Tetragonal Hg2SnS2Te from first principles

This crystal was modelled from Pb2SnS2Te (I4/mmm; itself made from PbS by substitution) by replacing Pb by Hg.

Method
We optimised the atoms and lattice with plane-wave r2SCAN in VASP, keeping the symmetry. We then ran the hybrid HSE06 (VASP) and RPA@r2SCAN (VASP) on the result. For comparison we relaxed it with PBEsol (VASP).

Computing times, on virtual CPUs of a shared AMD EPYC server
Method | k-points | One run
r2SCAN (VASP) | 8×8×8 | not given
r2SCAN (GPAW) | 8×8×8 | 14 min on 8 CPUs
PBEsol (VASP) | 8×8×8 | not given
SCAN (VASP) | 8×8×8 | not given
rMS-RPBEl (VASP) | 8×8×8 | not given
HSE06 (VASP) | 8×8×8 | not given
RPA@r2SCAN (VASP) | n/a | not given
One run is the wall time to compute the 6-atom cell from scratch, at fixed geometry with those k-points, plus any analysis of its bands, orbitals and charges, which differs between methods. HSE06 (VASP) takes its exact exchange from every second k-point along each axis. The RPA's time for a cell covers about twenty starts of its program, on the primitive cell and several k-meshes, which count as one run.

A machine-learned potential finds that this structure, once disturbed, distorts and gains at least 90 meV per atom. The formation energy's elemental references include the S8 molecule. The RPA's numerical error is about 5 meV per atom in a crystal with a clear gap and 15 in one without, or at times three times that, so it doesn't resolve smaller differences. HSE06 tends to make a metal's bands too wide and its moments too large, so a GGA is often nearer to measurement. The density of states is a broadened average over interpolated bands, and can be 20% or more from the value at the Fermi level itself.

Structure
The crystal is tetragonal (I4/mmm). Its primitive cell in extended XYZ format, in Å:
6
Lattice="0 -4.2835 0 -4.2835 0 0 2.1418 -2.1418 -8.2075" pbc="T T T"
S 0 -4.284 -2.747
S -2.142 -2.142 -5.46
Sn 0 0 0
Te -2.142 -2.142 0
Hg -2.142 -2.142 -2.901
Hg 0 -4.284 -5.306

Stability
At 0 K, the machine-learned potential PET-MAD-S 1.6 finds it unstable, with imaginary vibration at the zone centre (down to 72i cm⁻¹).

Properties
Method | Formation energy (eV/atom) | Volume per atom (Å³) | Density of states at E_F (states/eV per atom)
r2SCAN | −0.092 | 25.10 | 0.25
HSE06 | n/a | n/a | 0.18
PBEsol | −0.096 | 24.13 | 0.30
RPA@r2SCAN | −0.113 | n/a | n/a

It has no band gap in r2SCAN. It has none in HSE06 either. In GPAW, r2SCAN gives a formation energy of −0.136 eV/atom.